Crystal record: Nb2Ta3Al (R-3m)

Nb2Ta3Al was built from Nb2V3Al (R-3m) by replacing V by Ta.

VASP relaxed the cell in r2SCAN, with PBE PAW potentials (Al, Nb_sv, Ta_pv), a 500 eV cutoff, Gaussian smearing of 0.1 eV. That geometry also served for the hybrid HSE06 (VASP) and RPA@r2SCAN (VASP). A copy was also relaxed with the machine-learned potential PET-MAD-S 1.6.

Computing times, on virtual CPUs of a shared Intel Xeon server
Method | k-points | One run
r2SCAN (VASP) | 9×9×9 | not given
r2SCAN (GPAW) | 9×9×9 | 2.3 min on 8 CPUs
SCAN (VASP) | 9×9×9 | not given
mBEEF (VASP) | 9×9×9 | not given
HSE06 (VASP) | 8×8×8 | not given
RPA@r2SCAN (VASP) | n/a | not given
PET-MAD-S 1.6 | n/a | under 1 s on 1 CPU
One run is the wall time to compute the 6-atom cell from scratch, at fixed geometry with those k-points, plus any analysis of its bands, orbitals and charges, which differs between methods. HSE06 (VASP) takes its exact exchange from every second k-point along each axis. The RPA's time for a cell covers about twenty starts of its program, on the primitive cell and several k-meshes, which count as one run.

The RPA's numerical error is about 5 meV per atom in a crystal with a clear gap and 15 in one without, or at times three times that, so it doesn't resolve smaller differences. HSE06 tends to make a metal's bands too wide and its moments too large, so a GGA is often nearer to measurement. The density of states is a broadened average over interpolated bands, and can be 20% or more from the value at the Fermi level itself.

data_Nb2Ta3Al
_symmetry_space_group_name_H-M 'R-3m'
_symmetry_Int_Tables_number 166
_cell_length_a 5.288
_cell_length_b 5.288
_cell_length_c 13.484
_cell_angle_alpha 90
_cell_angle_beta 90
_cell_angle_gamma 120
loop_
_atom_site_label
_atom_site_fract_x
_atom_site_fract_y
_atom_site_fract_z
Al1 0 0 0
Ta1 0 0.5 0.5
Nb1 0 0 0.3724

At 0 K, PET-MAD-S 1.6 finds no imaginary vibration in a supercell of 48 atoms. In r2SCAN it is unstable against its elements.

Property | Method and value
Formation energy (eV/atom) | r2SCAN gives 0.033, RPA@r2SCAN gives 0.055, PET-MAD-S 1.6 gives 0.029
Volume per atom (Å³) | r2SCAN gives 18.14, PET-MAD-S 1.6 gives 18.24
Bulk modulus (GPa) | PET-MAD-S 1.6 gives 161
Density of states within 0.4 eV of E_F (states/eV per atom) | r2SCAN gives 0.89, HSE06 gives 0.72

It has no band gap in r2SCAN, and the states at the Fermi level are mainly Ta d and Nb d. It has none in HSE06 either.